Relaxed structures: Ti3RuCoCu

In Ti3RuCoCu, a fraction x of the Co atoms was replaced by Ni. Every composition used one cell of 12 atoms with 2 of these sites, and the atoms and the lattice relaxed.

Ti3RuCoCu (P4mm), relaxed in r2SCAN (our DFT code):
{"group": "P4mm", "cell": {"a": 3.026, "c": 9.085}, "sites": [["Co", "1b", 0.5, 0.5, 0.8339], ["Cu", "1b", 0.5, 0.5, 0.1628], ["Ru", "1b", 0.5, 0.5, 0.5039], ["Ti", "1a", 0, 0, 0.3353], ["Ti", "1a", 0, 0, 0.6727], ["Ti", "1a", 0, 0, 0.9915]]}

Ti3RuCoCu (P4mm), relaxed in MS0 (VASP):
{"group": "P4mm", "cell": {"a": 3.021, "c": 9.097}, "sites": [["Co", "1b", 0.5, 0.5, 0.8325], ["Cu", "1b", 0.5, 0.5, 0.1638], ["Ru", "1b", 0.5, 0.5, 0.5042], ["Ti", "1a", 0, 0, 0.3336], ["Ti", "1a", 0, 0, 0.6728], ["Ti", "1a", 0, 0, 0.9931]]}

Ti3RuCoCu (P4mm), relaxed in HSE06 (our DFT code):
{"group": "P4mm", "cell": {"a": 3.012, "c": 9.127}, "sites": [["Co", "1a", 0, 0, 0.8315], ["Cu", "1a", 0, 0, 0.1634], ["Ru", "1a", 0, 0, 0.5057], ["Ti", "1b", 0.5, 0.5, 0.336], ["Ti", "1b", 0.5, 0.5, 0.672], ["Ti", "1b", 0.5, 0.5, 0.9914]]}

Ti3RuCoCu (P4mm), relaxed in HSE12 (our DFT code):
{"group": "P4mm", "cell": {"a": 3.005, "c": 9.138}, "sites": [["Co", "1b", 0.5, 0.5, 0.8309], ["Cu", "1b", 0.5, 0.5, 0.1636], ["Ru", "1b", 0.5, 0.5, 0.5062], ["Ti", "1a", 0, 0, 0.3351], ["Ti", "1a", 0, 0, 0.6711], ["Ti", "1a", 0, 0, 0.9932]]}

Ti6Ru2CoNiCu2 (I4mm), relaxed in PBEsol (our DFT code):
{"group": "I4mm", "cell": {"a": 4.28, "c": 17.917}, "sites": [["Co", "2a", 0, 0, 0.9187], ["Cu", "2a", 0, 0, 0.0815], ["Cu", "2a", 0, 0, 0.5821], ["Ni", "2a", 0, 0, 0.4155], ["Ru", "2a", 0, 0, 0.2512], ["Ru", "2a", 0, 0, 0.7516], ["Ti", "4b", 0, 0.5, 0.1674], ["Ti", "4b", 0, 0.5, 0.336], ["Ti", "4b", 0, 0.5, 0.4962]]}

Ti6Ru2CoNiCu2 (I4mm), relaxed in MS0 (VASP):
{"group": "I4mm", "cell": {"a": 4.294, "c": 18.106}, "sites": [["Co", "2a", 0, 0, 0.9178], ["Cu", "2a", 0, 0, 0.0815], ["Cu", "2a", 0, 0, 0.5828], ["Ni", "2a", 0, 0, 0.4145], ["Ru", "2a", 0, 0, 0.2513], ["Ru", "2a", 0, 0, 0.7521], ["Ti", "4b", 0, 0.5, 0.1668], ["Ti", "4b", 0, 0.5, 0.3363], ["Ti", "4b", 0, 0.5, 0.4968]]}

Ti6Ru2CoNiCu2 (I4mm), relaxed in HSE06 (our DFT code):
{"group": "I4mm", "cell": {"a": 4.284, "c": 18.177}, "sites": [["Co", "2a", 0, 0, 0.9186], ["Cu", "2a", 0, 0, 0.0821], ["Cu", "2a", 0, 0, 0.5838], ["Ni", "2a", 0, 0, 0.4113], ["Ru", "2a", 0, 0, 0.2513], ["Ru", "2a", 0, 0, 0.753], ["Ti", "4b", 0, 0.5, 0.1682], ["Ti", "4b", 0, 0.5, 0.3359], ["Ti", "4b", 0, 0.5, 0.4958]]}

Ti6Ru2CoNiCu2 (I4mm), relaxed in HSE12 (our DFT code):
{"group": "I4mm", "cell": {"a": 4.277, "c": 18.195}, "sites": [["Co", "2a", 0, 0, 0.9183], ["Cu", "2a", 0, 0, 0.0825], ["Cu", "2a", 0, 0, 0.5848], ["Ni", "2a", 0, 0, 0.4099], ["Ru", "2a", 0, 0, 0.2512], ["Ru", "2a", 0, 0, 0.7531], ["Ti", "4b", 0, 0.5, 0.1682], ["Ti", "4b", 0, 0.5, 0.3361], ["Ti", "4b", 0, 0.5, 0.4959]]}

Ti3RuNiCu (P4mm), relaxed in r2SCAN (our DFT code):
{"group": "P4mm", "cell": {"a": 3.059, "c": 8.984}, "sites": [["Cu", "1b", 0.5, 0.5, 0.1637], ["Ni", "1b", 0.5, 0.5, 0.8348], ["Ru", "1b", 0.5, 0.5, 0.5025], ["Ti", "1a", 0, 0, 0.3341], ["Ti", "1a", 0, 0, 0.6706], ["Ti", "1a", 0, 0, 0.9942]]}

Ti3RuNiCu (P4mm), relaxed in PBEsol (our DFT code):
{"group": "P4mm", "cell": {"a": 3.046, "c": 8.887}, "sites": [["Cu", "1b", 0.5, 0.5, 0.1631], ["Ni", "1b", 0.5, 0.5, 0.8357], ["Ru", "1b", 0.5, 0.5, 0.5022], ["Ti", "1a", 0, 0, 0.3342], ["Ti", "1a", 0, 0, 0.6707], ["Ti", "1a", 0, 0, 0.994]]}

Ti3RuNiCu (P4mm), relaxed in HSE12 (our DFT code):
{"group": "P4mm", "cell": {"a": 3.022, "c": 9.222}, "sites": [["Cu", "1a", 0, 0, 0.1775], ["Ni", "1a", 0, 0, 0.8155], ["Ru", "1a", 0, 0, 0.5012], ["Ti", "1b", 0.5, 0.5, 0.3374], ["Ti", "1b", 0.5, 0.5, 0.6719], ["Ti", "1b", 0.5, 0.5, 0.9965]]}
